Relaxed structures: C3H9ClSi

In C3H9ClSi, every Si atom was replaced by Ge or Sn. Each began in the structure of C3H9ClSi, and the atoms and the lattice relaxed within its symmetry.

C3H9ClGe (P21/m), relaxed in HSE06+D3 (VASP):
{"group": "P2_1/m", "cell": {"a": 6.267, "b": 7.694, "c": 6.642, "beta": 91.05}, "sites": [["C", "2e", 0.233, 0.75, 0.3971], ["C", "4f", 0.2367, 0.5391, 0.8168], ["Cl", "2e", 0.3315, 0.25, 0.3185], ["Ge", "2e", 0.3144, 0.75, 0.6789], ["H", "2e", 0.0592, 0.75, 0.3844], ["H", "4f", 0.0631, 0.5326, 0.8226], ["H", "4f", 0.294, 0.6339, 0.3242], ["H", "4f", 0.2945, 0.0736, 0.7347], ["H", "4f", 0.3017, 0.5371, 0.9698]]}

C3H9ClGe (P21/m), relaxed in rVV10 (our DFT code):
{"group": "P2_1/m", "cell": {"a": 6.117, "b": 7.548, "c": 6.582, "beta": 90.82}, "sites": [["C", "2e", 0.2348, 0.75, 0.3869], ["C", "4f", 0.2387, 0.5313, 0.819], ["Cl", "2e", 0.312, 0.25, 0.3234], ["Ge", "2e", 0.3158, 0.75, 0.6762], ["H", "2e", 0.0558, 0.75, 0.3739], ["H", "4f", 0.0599, 0.5246, 0.8269], ["H", "4f", 0.2986, 0.0835, 0.7345], ["H", "4f", 0.2988, 0.6305, 0.3145], ["H", "4f", 0.3079, 0.5308, 0.9734]]}

C3H9ClGe (P21/m), relaxed in r2SCAN+D3(BJ) (our DFT code):
{"group": "P2_1/m", "cell": {"a": 6.119, "b": 7.609, "c": 6.622, "beta": 90.99}, "sites": [["C", "2e", 0.2343, 0.75, 0.3938], ["C", "4f", 0.2377, 0.5366, 0.8171], ["Cl", "2e", 0.3205, 0.25, 0.3208], ["Ge", "2e", 0.315, 0.75, 0.6772], ["H", "2e", 0.0567, 0.75, 0.3792], ["H", "4f", 0.0601, 0.5285, 0.8234], ["H", "4f", 0.2979, 0.6325, 0.3217], ["H", "4f", 0.2985, 0.0772, 0.7358], ["H", "4f", 0.3046, 0.5365, 0.9704]]}

C3H9ClGe (P21/m), held on the lattice of C3H9ClSi, relaxed in HSE06+D3 (VASP):
{"group": "P2_1/m", "cell": {"a": 6.267, "b": 7.626, "c": 6.556, "beta": 91.44}, "sites": [["C", "2e", 0.2334, 0.75, 0.3922], ["C", "4f", 0.2374, 0.5375, 0.8174], ["Cl", "2e", 0.3309, 0.25, 0.3181], ["Ge", "2e", 0.315, 0.75, 0.678], ["H", "2e", 0.0596, 0.75, 0.3782], ["H", "4f", 0.0638, 0.5315, 0.823], ["H", "4f", 0.2944, 0.6328, 0.3189], ["H", "4f", 0.2944, 0.0764, 0.7346], ["H", "4f", 0.303, 0.5354, 0.9726]]}

C3H9ClGe (P21/m), held on the lattice of C3H9ClSi, relaxed in rVV10 (our DFT code):
{"group": "P2_1/m", "cell": {"a": 6.121, "b": 7.515, "c": 6.485, "beta": 91.27}, "sites": [["C", "2e", 0.2353, 0.75, 0.382], ["C", "4f", 0.2395, 0.5303, 0.8197], ["Cl", "2e", 0.3112, 0.25, 0.322], ["Ge", "2e", 0.3167, 0.75, 0.6759], ["H", "2e", 0.0564, 0.75, 0.3676], ["H", "4f", 0.0608, 0.524, 0.8266], ["H", "4f", 0.2987, 0.0849, 0.7337], ["H", "4f", 0.2992, 0.63, 0.309], ["H", "4f", 0.3088, 0.5289, 0.9767]]}

C3H9ClGe (P21/m), held on the lattice of C3H9ClSi, relaxed in r2SCAN+D3(BJ) (our DFT code):
{"group": "P2_1/m", "cell": {"a": 6.135, "b": 7.578, "c": 6.532, "beta": 91.48}, "sites": [["C", "2e", 0.2349, 0.75, 0.3891], ["C", "4f", 0.2391, 0.5357, 0.8175], ["Cl", "2e", 0.3201, 0.25, 0.3195], ["Ge", "2e", 0.3162, 0.75, 0.6767], ["H", "2e", 0.0576, 0.75, 0.3735], ["H", "4f", 0.0619, 0.528, 0.8227], ["H", "4f", 0.298, 0.6321, 0.3165], ["H", "4f", 0.2991, 0.0785, 0.7351], ["H", "4f", 0.306, 0.535, 0.9733]]}
